Relaxed structures: Y2AlSi2

In Y2AlSi2, a fraction x of the Al atoms was replaced by Ga. Every composition used one cell of 10 atoms with 2 of these sites, and the atoms and the lattice relaxed.

Y2AlSi2 (C2/m), relaxed in PBEsol (our DFT code):
{"group": "C2/m", "cell": {"a": 6.952, "b": 8.666, "c": 4.046, "beta": 125.55}, "sites": [["Al", "2c", 0, 0, 0.5], ["Si", "4i", 0.2109, 0.5, 0.7112], ["Y", "4g", 0, 0.2901, 0]]}

Y2AlSi2 (C2/m), relaxed in AM05 (VASP):
{"group": "C2/m", "cell": {"a": 6.931, "b": 8.676, "c": 4.048, "beta": 125.72}, "sites": [["Al", "2c", 0, 0, 0.5], ["Si", "4i", 0.2114, 0.5, 0.7115], ["Y", "4g", 0, 0.2907, 0]]}

Y2AlSi2 (C2/m), relaxed in r2SCAN+D3(BJ) (our DFT code):
{"group": "C2/m", "cell": {"a": 6.96, "b": 8.725, "c": 4.058, "beta": 125.66}, "sites": [["Al", "2c", 0, 0, 0.5], ["Si", "4i", 0.2104, 0.5, 0.7105], ["Y", "4g", 0, 0.29, 0]]}

Y2AlSi2 (C2/m), relaxed in r2SCAN-L (VASP):
{"group": "C2/m", "cell": {"a": 7.004, "b": 8.703, "c": 4.051, "beta": 125.28}, "sites": [["Al", "2c", 0, 0, 0.5], ["Si", "4i", 0.2094, 0.5, 0.7096], ["Y", "4g", 0, 0.2887, 0]]}

Y2AlSi2 (C2/m), relaxed in HSE06 (our DFT code):
{"group": "C2/m", "cell": {"a": 6.983, "b": 8.744, "c": 4.08, "beta": 125.74}, "sites": [["Al", "2c", 0, 0, 0.5], ["Si", "4i", 0.21, 0.5, 0.7101], ["Y", "4g", 0, 0.2904, 0]]}

Y2AlSi2 (C2/m), relaxed in LDA (CP2K):
{"group": "C2/m", "cell": {"a": 6.889, "b": 8.591, "c": 4.004, "beta": 125.5}, "sites": [["Al", "2c", 0, 0, 0.5], ["Si", "4i", 0.2103, 0.5, 0.7106], ["Y", "4g", 0, 0.2896, 0]]}

Y4AlGaSi4 (C2/m), relaxed in PBEsol (our DFT code):
{"group": "C2/m", "cell": {"a": 7.005, "b": 8.598, "c": 7.015, "beta": 110.0}, "sites": [["Al", "2a", 0, 0, 0], ["Ga", "2d", 0, 0.5, 0.5], ["Si", "4i", 0.1035, 0, 0.3947], ["Si", "4i", 0.1046, 0.5, 0.8965], ["Y", "8j", 0.2488, 0.2124, 0.7493]]}

Y4AlGaSi4 (C2/m), relaxed in AM05 (VASP):
{"group": "C2/m", "cell": {"a": 6.981, "b": 8.607, "c": 6.994, "beta": 109.77}, "sites": [["Al", "2a", 0, 0, 0], ["Ga", "2d", 0, 0.5, 0.5], ["Si", "4i", 0.1038, 0, 0.3945], ["Si", "4i", 0.1047, 0.5, 0.896], ["Y", "8j", 0.2489, 0.2119, 0.7494]]}

Y4AlGaSi4 (C2/m), relaxed in r2SCAN+D3(BJ) (our DFT code):
{"group": "C2/m", "cell": {"a": 7.028, "b": 8.639, "c": 7.037, "beta": 109.93}, "sites": [["Al", "2a", 0, 0, 0], ["Ga", "2d", 0, 0.5, 0.5], ["Si", "4i", 0.1026, 0, 0.3948], ["Si", "4i", 0.1044, 0.5, 0.8972], ["Y", "8j", 0.2489, 0.2128, 0.7495]]}

Y4AlGaSi4 (C2/m), relaxed in r2SCAN-L (VASP):
{"group": "C2/m", "cell": {"a": 7.071, "b": 8.624, "c": 7.078, "beta": 110.34}, "sites": [["Al", "2a", 0, 0, 0], ["Ga", "2d", 0, 0.5, 0.5], ["Si", "4i", 0.1016, 0, 0.3953], ["Si", "4i", 0.1043, 0.5, 0.8986], ["Y", "8j", 0.249, 0.2139, 0.7497]]}

Y4AlGaSi4 (C2/m), relaxed in HSE06 (our DFT code):
{"group": "C2/m", "cell": {"a": 7.066, "b": 8.653, "c": 7.073, "beta": 109.9}, "sites": [["Al", "2a", 0, 0, 0], ["Ga", "2d", 0, 0.5, 0.5], ["Si", "4i", 0.1022, 0, 0.3949], ["Si", "4i", 0.1044, 0.5, 0.8975], ["Y", "8j", 0.249, 0.2126, 0.7495]]}

Y4AlGaSi4 (C2/m), relaxed in LDA (CP2K):
{"group": "C2/m", "cell": {"a": 6.945, "b": 8.521, "c": 6.955, "beta": 110.14}, "sites": [["Al", "2a", 0, 0, 0], ["Ga", "2d", 0, 0.5, 0.5], ["Si", "4i", 0.1029, 0, 0.3949], ["Si", "4i", 0.1043, 0.5, 0.897], ["Y", "8j", 0.2488, 0.2131, 0.7492]]}

Y2GaSi2 (C2/m), relaxed in r2SCAN (our DFT code):
{"group": "C2/m", "cell": {"a": 7.13, "b": 8.618, "c": 4.041, "beta": 124.5}, "sites": [["Ga", "2c", 0, 0, 0.5], ["Si", "4i", 0.2035, 0.5, 0.7038], ["Y", "4g", 0, 0.2843, 0]]}

Y2GaSi2 (C2/m), relaxed in PBEsol (our DFT code):
{"group": "C2/m", "cell": {"a": 7.048, "b": 8.55, "c": 3.996, "beta": 124.5}, "sites": [["Ga", "2c", 0, 0, 0.5], ["Si", "4i", 0.2056, 0.5, 0.7058], ["Y", "4g", 0, 0.2851, 0]]}

Y2GaSi2 (C2/m), relaxed in AM05 (VASP):
{"group": "C2/m", "cell": {"a": 7.029, "b": 8.556, "c": 3.992, "beta": 124.57}, "sites": [["Ga", "2c", 0, 0, 0.5], ["Si", "4i", 0.2062, 0.5, 0.7064], ["Y", "4g", 0, 0.2856, 0]]}

Y2GaSi2 (C2/m), relaxed in r2SCAN+D3(BJ) (our DFT code):
{"group": "C2/m", "cell": {"a": 7.08, "b": 8.582, "c": 4.018, "beta": 124.55}, "sites": [["Ga", "2c", 0, 0, 0.5], ["Si", "4i", 0.2042, 0.5, 0.7045], ["Y", "4g", 0, 0.2846, 0]]}

Y2GaSi2 (C2/m), relaxed in r2SCAN-L (VASP):
{"group": "C2/m", "cell": {"a": 7.126, "b": 8.563, "c": 4.03, "beta": 124.38}, "sites": [["Ga", "2c", 0, 0, 0.5], ["Si", "4i", 0.2026, 0.5, 0.7026], ["Y", "4g", 0, 0.2837, 0]]}

Y2GaSi2 (C2/m), relaxed in HSE06 (our DFT code):
{"group": "C2/m", "cell": {"a": 7.115, "b": 8.602, "c": 4.045, "beta": 124.62}, "sites": [["Ga", "2c", 0, 0, 0.5], ["Si", "4i", 0.2042, 0.5, 0.7045], ["Y", "4g", 0, 0.2851, 0]]}

Y2GaSi2 (C2/m), relaxed in LDA (CP2K):
{"group": "C2/m", "cell": {"a": 6.994, "b": 8.47, "c": 3.954, "beta": 124.4}, "sites": [["Ga", "2c", 0, 0, 0.5], ["Si", "4i", 0.2047, 0.5, 0.7048], ["Y", "4g", 0, 0.2843, 0]]}
